Relaxed structures: Mn4Co5

A uniaxial stress strained Mn4Co5 along [100]. Positive strain is tensile. The atoms and the rest of the lattice relaxed, so that the only stress is the imposed one.

Mn4Co5 (I4/mmm), spin-polarized, relaxed in r2SCAN+rVV10:
{"group": "I4/mmm", "cell": {"a": 8.684, "c": 2.864}, "sites": [["Co", "2a", 0, 0, 0], ["Co", "8i", 0, 0.3415, 0], ["Mn", "8h", 0.1604, 0.1604, 0.5]]}

Mn4Co5 (I4/mmm), +1.2% uniaxial strain along [100], spin-polarized, relaxed in r2SCAN:
{"group": "Immm", "cell": {"a": 2.865, "b": 8.687, "c": 8.828}, "sites": [["Co", "2a", 0, 0, 0], ["Co", "4g", 0, 0.3421, 0], ["Co", "4i", 0, 0, 0.3417], ["Mn", "8l", 0, 0.3394, 0.3404]]}

Mn4Co5 (I4/mmm), +1.2% uniaxial strain along [100], spin-polarized, relaxed in PBEsol:
{"group": "Immm", "cell": {"a": 2.78, "b": 8.367, "c": 8.501}, "sites": [["Co", "2b", 0, 0.5, 0.5], ["Co", "4h", 0, 0.1671, 0.5], ["Co", "4j", 0, 0.5, 0.1681], ["Mn", "8l", 0, 0.1659, 0.1653]]}

Mn4Co5 (I4/mmm), +2.4% uniaxial strain along [100], spin-polarized, relaxed in r2SCAN:
{"group": "Immm", "cell": {"a": 2.853, "b": 8.653, "c": 8.932}, "sites": [["Co", "2a", 0, 0, 0], ["Co", "4g", 0, 0.3423, 0], ["Co", "4i", 0, 0, 0.3416], ["Mn", "8l", 0, 0.339, 0.341]]}

Mn4Co5 (I4/mmm), +2.4% uniaxial strain along [100], spin-polarized, relaxed in PBEsol:
{"group": "Immm", "cell": {"a": 2.769, "b": 8.333, "c": 8.602}, "sites": [["Co", "2a", 0, 0, 0], ["Co", "4g", 0, 0.3338, 0], ["Co", "4i", 0, 0, 0.3314], ["Mn", "8l", 0, 0.3339, 0.3351]]}

Mn4Co5 (I4/mmm), +3.6% uniaxial strain along [100], spin-polarized, relaxed in r2SCAN:
{"group": "Immm", "cell": {"a": 2.842, "b": 8.62, "c": 9.037}, "sites": [["Co", "2a", 0, 0, 0], ["Co", "4g", 0, 0.3426, 0], ["Co", "4i", 0, 0, 0.3414], ["Mn", "8l", 0, 0.3386, 0.3416]]}

Mn4Co5 (I4/mmm), +3.6% uniaxial strain along [100], spin-polarized, relaxed in PBEsol:
{"group": "Immm", "cell": {"a": 2.758, "b": 8.298, "c": 8.703}, "sites": [["Co", "2b", 0, 0.5, 0.5], ["Co", "4h", 0, 0.1655, 0.5], ["Co", "4j", 0, 0.5, 0.169], ["Mn", "8l", 0, 0.1663, 0.1645]]}

Mn4Co5 (I4/mmm), +3.6% uniaxial strain along [100], spin-polarized, relaxed in r2SCAN+rVV10:
{"group": "Immm", "cell": {"a": 2.831, "b": 8.581, "c": 8.997}, "sites": [["Co", "2a", 0, 0, 0], ["Co", "4g", 0, 0.3423, 0], ["Co", "4i", 0, 0, 0.3411], ["Mn", "8l", 0, 0.3384, 0.3413]]}

Mn4Co5 (I4/mmm), +3.6% uniaxial strain along [100], other dimensions held, spin-polarized, relaxed in r2SCAN:
{"group": "Immm", "cell": {"a": 2.876, "b": 8.723, "c": 9.037}, "sites": [["Co", "2a", 0, 0, 0], ["Co", "4g", 0, 0.3431, 0], ["Co", "4i", 0, 0, 0.3423], ["Mn", "8l", 0, 0.3392, 0.3416]]}

Mn4Co5 (I4/mmm), +3.6% uniaxial strain along [100], other dimensions held, spin-polarized, relaxed in PBEsol:
{"group": "Immm", "cell": {"a": 2.792, "b": 8.4, "c": 8.703}, "sites": [["Co", "2a", 0, 0, 0], ["Co", "4g", 0, 0.3355, 0], ["Co", "4i", 0, 0, 0.333], ["Mn", "8l", 0, 0.3347, 0.336]]}
